Relaxed structures: MgZnO2

Films of MgZnO2 with (11-20) faces were cut to different thicknesses. Each has the bulk's composition, and bare surfaces. The in-plane lattice was held at the bulk's, and all atoms relaxed.

The (11-20) surface of MgZnO2 (P3m1), 4.9 Å film, relaxed in PBEsol:
24
Lattice="10.2785 0 0 0 5.6487 0 0 0 16.2613" pbc="T T F"
O 0.686 2.805 6.535
O 5.745 2.792 6.489
O 3.168 4.716 6.508
O 8.387 4.751 6.507
Mg 2.566 2.898 6.595
Mg -0.001 4.569 6.615
Zn 7.589 3.086 6.725
Zn 5.006 4.512 6.722
Mg 2.603 0.018 8.131
Zn 7.793 0.034 8.131
Zn 5.195 1.841 8.131
Mg 0.041 1.869 8.131
O 3.216 1.88 8.131
O 8.324 1.922 8.131
O 0.634 5.636 8.131
O 5.788 5.624 8.131
Zn 7.589 3.086 9.536
Zn 5.006 4.512 9.54
Mg -0.001 4.569 9.646
O 0.686 2.805 9.727
Mg 2.566 2.898 9.666
O 5.745 2.792 9.772
O 3.168 4.716 9.753
O 8.387 4.751 9.755

The (11-20) surface of MgZnO2 (P3m1), 6.5 Å film, relaxed in PBEsol:
32
Lattice="10.2785 0 0 0 5.6487 0 0 0 17.892" pbc="T T F"
O 0.691 2.811 6.523
O 5.742 2.81 6.494
O 3.167 4.712 6.51
O 8.38 4.73 6.5
Mg 2.567 2.901 6.587
Mg 10.268 4.563 6.638
Zn 7.58 3.076 6.808
Zn 4.999 4.518 6.784
Zn 7.759 0.044 8.044
Mg 2.599 0.01 8.109
Mg 0.044 1.863 8.077
O 3.184 1.886 8.127
Zn 5.159 1.85 8.074
O 0.626 5.629 8.135
O 8.336 1.912 8.152
O 5.77 5.639 8.15
O 5.77 2.815 9.742
O 8.336 4.737 9.74
O 0.626 2.805 9.757
Mg 2.599 2.834 9.783
Zn 7.759 2.868 9.848
Mg 0.044 4.688 9.815
O 3.184 4.71 9.765
Zn 5.159 4.675 9.818
Zn 7.58 0.252 11.084
Zn 4.999 1.694 11.108
Mg 2.567 0.077 11.305
Mg 10.268 1.739 11.254
O 3.167 1.888 11.382
O 8.38 1.906 11.392
O 0.691 5.636 11.369
O 5.742 5.634 11.398

The (11-20) surface of MgZnO2 (P3m1), 8.2 Å film, relaxed in PBEsol:
40
Lattice="10.2785 0 0 0 5.6487 0 0 0 19.5226" pbc="T T F"
O 0.685 2.817 6.523
O 5.734 2.802 6.502
O 3.167 4.711 6.497
O 8.373 4.73 6.519
Mg 2.563 2.902 6.58
Mg 10.262 4.569 6.625
Zn 7.573 3.072 6.79
Zn 4.999 4.517 6.768
Mg 2.601 0.009 8.1
Zn 7.758 0.024 8.091
Mg 0.047 1.872 8.089
O 3.179 1.883 8.116
Zn 5.154 1.86 8.107
O 8.336 1.9 8.136
O 0.629 5.638 8.119
O 5.765 5.646 8.136
O 0.628 2.802 9.761
Mg 2.614 2.825 9.761
O 5.737 2.814 9.761
Zn 7.73 2.85 9.761
Mg 0.043 4.694 9.761
O 3.163 4.723 9.761
Zn 5.147 4.699 9.761
O 8.33 4.729 9.761
Mg 2.601 0.009 11.423
Zn 7.758 0.024 11.431
Mg 0.047 1.872 11.433
O 3.179 1.883 11.406
Zn 5.154 1.86 11.415
O 8.336 1.9 11.387
O 0.629 5.638 11.403
O 5.765 5.646 11.386
Zn 7.573 3.072 12.733
Zn 4.999 4.517 12.755
Mg 2.563 2.902 12.943
Mg 10.262 4.569 12.897
O 0.685 2.817 13
O 5.734 2.802 13.02
O 3.167 4.711 13.025
O 8.373 4.73 13.004
